Relaxed structures: RuGaO4

The outermost plane of O on both faces of a (001) film of RuGaO4 was replaced by S or Se. The film has 18 atoms in its cell. They relaxed, at the in-plane lattice that an earlier step gave it.

A (001) film of RuGaO4, about 8 Å thick ({101} on the underlying tetragonal axes), spin-polarized, relaxed in PBEsol:
18
Lattice="5.4327 0 0 0 4.4964 0 0 0 19.6109" pbc="T T F"
O 3.756 3.529 6.499
O 0.993 3.224 6.625
Ru 4.926 2.437 7.325
Ga 2.305 4.377 7.451
O 3.217 1.431 7.968
O 0.44 0.979 8.105
O 4.694 3.147 9.039
O 1.973 3.637 9.142
Ru 0.374 0 9.805
Ga 3.09 2.248 9.805
O 4.207 0.86 10.469
O 1.486 1.35 10.572
O 0.308 3.518 11.506
O 2.964 3.065 11.643
Ga 3.876 0.119 12.16
Ru 1.255 2.06 12.286
O 5.187 1.272 12.986
O 2.425 0.967 13.112

A (001) film of RuGaO4, about 8 Å thick ({101} on the underlying tetragonal axes), with S for the outermost O, relaxed in PBEsol:
18
Lattice="5.4327 0 0 0 4.4964 0 0 0 19.6123" pbc="T T F"
S 3.613 3.248 5.786
S 1.227 3.204 5.92
Ru 4.905 2.295 7.294
Ga 2.193 0.057 7.499
O 3.286 1.404 8.039
O 0.563 0.942 8.079
O 4.704 3.202 8.941
O 1.966 3.594 9.079
Ru 0.374 0 9.806
Ga 3.09 2.248 9.806
O 4.215 0.902 10.533
O 1.476 1.294 10.671
O 0.184 3.554 11.534
O 2.895 3.092 11.573
Ga 3.987 4.439 12.113
Ru 1.275 2.201 12.318
S 4.953 1.292 13.692
S 2.567 1.248 13.826

A (001) film of RuGaO4, about 8 Å thick ({101} on the underlying tetragonal axes), with Se for the outermost O, relaxed in PBEsol:
18
Lattice="5.4327 0 0 0 4.4964 0 0 0 19.6123" pbc="T T F"
Se 3.684 3.439 5.648
Se 1.116 3.216 5.717
Ru 4.918 2.28 7.312
Ga 2.217 0.054 7.494
O 3.254 1.458 8.018
O 0.553 0.907 8.071
O 4.723 3.181 8.962
O 1.98 3.607 9.076
Ru 0.374 0 9.806
Ga 3.09 2.248 9.806
O 4.201 0.89 10.536
O 1.458 1.315 10.65
O 0.195 3.59 11.541
O 2.927 3.039 11.594
Ga 3.963 4.443 12.118
Ru 1.262 2.216 12.301
Se 5.065 1.28 13.895
Se 2.497 1.057 13.964
